Relaxed structures: GeS2

In GeS2, every Ge atom was replaced by Si, Ti, Sn or Pb. Each began in the structure of GeS2, and the atoms and the lattice relaxed within its symmetry.

GeS2 (P42/nmc), relaxed in rVV10 (our DFT code):
{"group": "P4_2/nmc", "origin": 2, "cell": {"a": 3.54, "c": 10.882}, "sites": [["Ge", "2a", 0.25, 0.75, 0.25], ["S", "4d", 0.25, 0.25, 0.3819]]}

GeS2 (P42/nmc), relaxed in LDA (GPAW):
{"group": "P4_2/nmc", "origin": 2, "cell": {"a": 3.453, "c": 10.441}, "sites": [["Ge", "2a", 0.25, 0.75, 0.25], ["S", "4d", 0.25, 0.25, 0.3859]]}

GeS2 (P42/nmc), relaxed in HSE06+D3(BJ) (VASP):
{"group": "P4_2/nmc", "origin": 2, "cell": {"a": 3.446, "c": 10.751}, "sites": [["Ge", "2a", 0.25, 0.75, 0.25], ["S", "4d", 0.25, 0.25, 0.38]]}

SiS2 (P42/nmc), relaxed in rVV10 (our DFT code):
{"group": "P4_2/nmc", "origin": 2, "cell": {"a": 3.399, "c": 11.03}, "sites": [["S", "4d", 0.25, 0.25, 0.3731], ["Si", "2a", 0.25, 0.75, 0.25]]}

SiS2 (P42/nmc), relaxed in LDA (GPAW):
{"group": "P4_2/nmc", "origin": 2, "cell": {"a": 3.331, "c": 10.68}, "sites": [["S", "4d", 0.25, 0.25, 0.3765], ["Si", "2a", 0.25, 0.75, 0.25]]}

SiS2 (P42/nmc), relaxed in HSE06+D3(BJ) (VASP):
{"group": "P4_2/nmc", "origin": 2, "cell": {"a": 3.326, "c": 10.801}, "sites": [["S", "4d", 0.25, 0.25, 0.3736], ["Si", "2a", 0.25, 0.75, 0.25]]}

TiS2 (P42/nmc), unstable to distortion according to a learned potential, relaxed in rVV10 (our DFT code):
{"group": "P4_2/nmc", "origin": 2, "cell": {"a": 3.668, "c": 10.925}, "sites": [["S", "4d", 0.25, 0.25, 0.3757], ["Ti", "2a", 0.25, 0.75, 0.25]]}

TiS2 (P42/nmc), unstable to distortion according to a learned potential, relaxed in LDA (GPAW):
{"group": "P4_2/nmc", "origin": 2, "cell": {"a": 3.554, "c": 10.57}, "sites": [["S", "4d", 0.25, 0.25, 0.3802], ["Ti", "2a", 0.25, 0.75, 0.25]]}

TiS2 (P42/nmc), unstable to distortion according to a learned potential, relaxed in r2SCAN+D3(BJ) (our DFT code):
{"group": "P4_2/nmc", "origin": 2, "cell": {"a": 3.636, "c": 10.946}, "sites": [["S", "4d", 0.25, 0.25, 0.3742], ["Ti", "2a", 0.25, 0.75, 0.25]]}

TiS2 (P42/nmc), unstable to distortion according to a learned potential, relaxed in HSE06+D3(BJ) (VASP):
{"group": "P4_2/nmc", "origin": 2, "cell": {"a": 3.573, "c": 10.652}, "sites": [["S", "4d", 0.25, 0.25, 0.3786], ["Ti", "2a", 0.25, 0.75, 0.25]]}

SnS2 (P42/nmc), relaxed in rVV10 (our DFT code):
{"group": "P4_2/nmc", "origin": 2, "cell": {"a": 3.829, "c": 10.762}, "sites": [["S", "4d", 0.25, 0.25, 0.3936], ["Sn", "2a", 0.25, 0.75, 0.25]]}

SnS2 (P42/nmc), relaxed in LDA (GPAW):
{"group": "P4_2/nmc", "origin": 2, "cell": {"a": 3.731, "c": 10.267}, "sites": [["S", "4d", 0.25, 0.25, 0.3979], ["Sn", "2a", 0.25, 0.75, 0.25]]}

SnS2 (P42/nmc), relaxed in HSE06+D3(BJ) (VASP):
{"group": "P4_2/nmc", "origin": 2, "cell": {"a": 3.726, "c": 10.67}, "sites": [["S", "4d", 0.25, 0.25, 0.3909], ["Sn", "2a", 0.25, 0.75, 0.25]]}

PbS2 (P42/nmc), relaxed in rVV10 (our DFT code):
{"group": "P4_2/nmc", "origin": 2, "cell": {"a": 4.199, "c": 9.194}, "sites": [["Pb", "2a", 0.25, 0.75, 0.25], ["S", "4d", 0.25, 0.25, 0.4186]]}

PbS2 (P42/nmc), relaxed in LDA (GPAW):
{"group": "P4_2/nmc", "origin": 2, "cell": {"a": 4.074, "c": 8.773}, "sites": [["Pb", "2a", 0.25, 0.75, 0.25], ["S", "4d", 0.25, 0.25, 0.4222]]}

PbS2 (P42/nmc), relaxed in r2SCAN+D3(BJ) (our DFT code) (doubtful: it relaxed to a cell whose proportions differ from the given one's by over 8%):
{"group": "P4_2/nmc", "origin": 2, "cell": {"a": 3.974, "c": 10.114}, "sites": [["Pb", "2a", 0.25, 0.75, 0.25], ["S", "4d", 0.25, 0.25, 0.4039]]}

SiS2 (P42/nmc), held on the lattice of GeS2, relaxed in rVV10 (our DFT code):
{"group": "P4_2/nmc", "origin": 2, "cell": {"a": 3.54, "c": 10.882}, "sites": [["S", "4d", 0.25, 0.25, 0.3717], ["Si", "2a", 0.25, 0.75, 0.25]]}

SiS2 (P42/nmc), held on the lattice of GeS2, relaxed in LDA (GPAW):
{"group": "P4_2/nmc", "origin": 2, "cell": {"a": 3.453, "c": 10.44}, "sites": [["S", "4d", 0.25, 0.25, 0.3761], ["Si", "2a", 0.25, 0.75, 0.25]]}

SiS2 (P42/nmc), held on the lattice of GeS2, relaxed in HSE06+D3(BJ) (VASP):
{"group": "P4_2/nmc", "origin": 2, "cell": {"a": 3.446, "c": 10.756}, "sites": [["S", "4d", 0.25, 0.25, 0.3712], ["Si", "2a", 0.25, 0.75, 0.25]]}
